Relaxed structures: AlCu

Films of AlCu with (110) faces were cut to different thicknesses. Each has the bulk's composition, and bare surfaces. Indices refer to the conventional cell of the ordered crystal (P4/mmm). The in-plane lattice was held at the bulk's, and all atoms relaxed.

AlCu (P4/mmm), relaxed in PBEsol (GPAW):
{"group": "P4/mmm", "cell": {"a": 2.823, "c": 10.311}, "sites": [["Al", "1d", 0.5, 0.5, 0.5], ["Al", "2g", 0, 0, 0.2961], ["Cu", "1a", 0, 0, 0], ["Cu", "2h", 0.5, 0.5, 0.142]]}

The (110) surface of AlCu (P4/mmm), 4.0 Å film, relaxed in PBEsol (GPAW):
12
Lattice="3.9927 0 0 0 10.3108 0 0 0 14.9867" pbc="T T F"
Al 0 1.718 6.438
Al 1.996 3.705 6.421
Al 1.996 10.043 6.421
Cu 1.996 6.874 6.515
Cu 0 5.32 6.625
Cu 0 8.428 6.625
Cu 1.996 5.32 8.362
Cu 1.996 8.428 8.362
Al 1.996 1.718 8.549
Cu 0 6.874 8.472
Al 0 3.705 8.566
Al 0 10.043 8.566

The (110) surface of AlCu (P4/mmm), 6.0 Å film, relaxed in PBEsol (GPAW):
18
Lattice="3.9927 0 0 0 10.3108 0 0 0 16.9734" pbc="T T F"
Al 0 1.718 6.432
Al 1.996 3.858 6.408
Al 1.996 9.89 6.408
Cu 1.996 6.874 6.539
Cu 0 5.409 6.589
Cu 0 8.339 6.589
Al 1.996 1.718 8.487
Al 0 3.747 8.487
Cu 1.996 5.365 8.487
Cu 0 6.874 8.487
Cu 1.996 8.382 8.487
Al 0 10.001 8.487
Cu 0 5.409 10.384
Cu 1.996 6.874 10.435
Cu 0 8.339 10.384
Al 0 1.718 10.542
Al 1.996 3.858 10.565
Al 1.996 9.89 10.565

The (110) surface of AlCu (P4/mmm), 7.9 Å film, relaxed in PBEsol (GPAW):
24
Lattice="3.9927 0 0 0 10.3108 0 0 0 18.9601" pbc="T T F"
Al 1.996 3.926 6.34
Al 1.996 9.822 6.34
Al 0 1.718 6.423
Cu 1.996 6.874 6.499
Cu 0 5.444 6.587
Cu 0 8.303 6.587
Al 1.996 1.718 8.407
Al 0 3.77 8.456
Cu 1.996 5.358 8.467
Cu 1.996 8.39 8.467
Al 0 9.978 8.456
Cu 0 6.874 8.565
Cu 1.996 6.874 10.395
Al 1.996 3.77 10.505
Cu 0 5.358 10.493
Cu 0 8.39 10.493
Al 1.996 9.978 10.505
Al 0 1.718 10.553
Cu 1.996 5.444 12.374
Cu 1.996 8.303 12.374
Al 1.996 1.718 12.537
Cu 0 6.874 12.461
Al 0 3.926 12.62
Al 0 9.822 12.62
